Relaxed structures: InAlO3

Biaxial strain was applied to InAlO3 in the (10-10) plane. Positive strain is tensile. Indices refer to the conventional cell of the ordered crystal (R3c). The atoms and the rest of the lattice relaxed, so that the only stress is the imposed one.

InAlO3 (R3c), -0.5% biaxial strain in the (10-10) plane, relaxed in PBE (VASP):
{"group": "Cc", "cell": {"a": 9.034, "b": 5.173, "c": 5.396, "beta": 123.82}, "sites": [["Al", "4a", 0.3987, 0.25, 0.9472], ["In", "4a", 0.1204, 0.2508, 0.1102], ["O", "4a", 0.1552, 0.1455, 0.7313], ["O", "4a", 0.3605, 0.4402, 0.2306], ["O", "4a", 0.4651, 0.0447, 0.7307]]}

InAlO3 (R3c), +0.5% biaxial strain in the (10-10) plane, relaxed in PBE (VASP):
{"group": "Cc", "cell": {"a": 8.975, "b": 5.225, "c": 5.432, "beta": 123.52}, "sites": [["Al", "4a", 0.3994, 0.25, 0.947], ["In", "4a", 0.1185, 0.2492, 0.1063], ["O", "4a", 0.1555, 0.1447, 0.7318], ["O", "4a", 0.3607, 0.4394, 0.2325], ["O", "4a", 0.466, 0.0448, 0.7324]]}

InAlO3 (R3c), +1% biaxial strain in the (10-10) plane, relaxed in PBE (VASP):
{"group": "Cc", "cell": {"a": 8.947, "b": 5.251, "c": 5.45, "beta": 123.39}, "sites": [["Al", "4a", 0.3997, 0.2501, 0.9468], ["In", "4a", 0.1176, 0.2485, 0.1045], ["O", "4a", 0.1556, 0.1443, 0.7321], ["O", "4a", 0.3607, 0.4391, 0.2333], ["O", "4a", 0.4664, 0.0449, 0.7333]]}

InAlO3 (R3c), +1% biaxial strain in the (10-10) plane, other dimensions held, relaxed in PBE (VASP):
{"group": "Cc", "cell": {"a": 9.004, "b": 5.251, "c": 5.451, "beta": 123.41}, "sites": [["Al", "4a", 0.3992, 0.2501, 0.9464], ["In", "4a", 0.1177, 0.2491, 0.1043], ["O", "4a", 0.1557, 0.1439, 0.7326], ["O", "4a", 0.3606, 0.4388, 0.2334], ["O", "4a", 0.4667, 0.0451, 0.7334]]}
